Computed properties of Na2CdSnSSe3 (Cm)

This crystal was derived from Ag2HgSnSSe3 (Cm) by replacing Ag by Na, then replacing Hg by Cd.

Structure relaxed by PBEsol in the program VASP. Relaxed separately: the hybrid HSE06 (VASP) and r2SCAN (GPAW).

Computing times, on virtual CPUs of a shared Intel Xeon server
Method | k-points | One run
PBEsol (VASP) | 5×5×4 | not given
r2SCAN (GPAW) | 5×5×4 | 3.2 min on 4 CPUs
SCAN0 (VASP) | 3×3×3 | not given
HSE06 (VASP) | 3×3×3 | not given
One run is the wall time to compute the 8-atom cell from scratch, at fixed geometry with those k-points, plus any analysis of its bands, orbitals and charges, which differs between methods. Semilocal runs correct the energies, forces and stresses of SCAN0 (VASP) and HSE06 (VASP) for a coarse k-mesh, and a single run's time leaves them out.

The cell's proportions changed by 27% as it relaxed. The formation energy's elemental references include the S8 molecule. The HSE06 k-mesh is coarse, which can put its gap about 0.05 eV off.

data_Na2CdSnSSe3
_symmetry_space_group_name_H-M 'Cm'
_symmetry_Int_Tables_number 8
_cell_length_a 8.217
_cell_length_b 8.349
_cell_length_c 7.867
_cell_angle_alpha 90
_cell_angle_beta 120.1
_cell_angle_gamma 90
loop_
_atom_site_label
_atom_site_fract_x
_atom_site_fract_y
_atom_site_fract_z
S1 0.8663 0 0.7261
Se1 0.3528 0 0.7433
Se2 0.3954 0.2573 0.2884
Na1 0.0075 0.2365 0.0014
Sn1 0.9981 0 0.5122
Cd1 0.5082 0 0.517

Band gap (eV): PBEsol gives 0.82, HSE06 gives 1.93, r2SCAN gives 1.34
Formation energy (eV/atom): PBEsol gives −0.686, HSE06 gives −0.835
Volume per atom (Å³): PBEsol gives 29.18, HSE06 gives 29.74, r2SCAN gives 29.51
Bulk modulus (GPa): PBEsol gives 29, r2SCAN gives 32

In PBEsol the gap is indirect; the valence edge is mainly Se p. SCAN0 typically makes a semiconductor's gap 0.7 eV too wide. The hybrid SCAN0 in the program VASP disagrees on the band gap, giving 2.80 eV. Local-orbital LDA in the program SIESTA has no result, as its relaxation didn't settle in 14 steps. MS0 in the program VASP has no result, as its relaxation didn't settle in 14 steps.

At 0 K, PBEsol finds no imaginary vibration at the zone centre.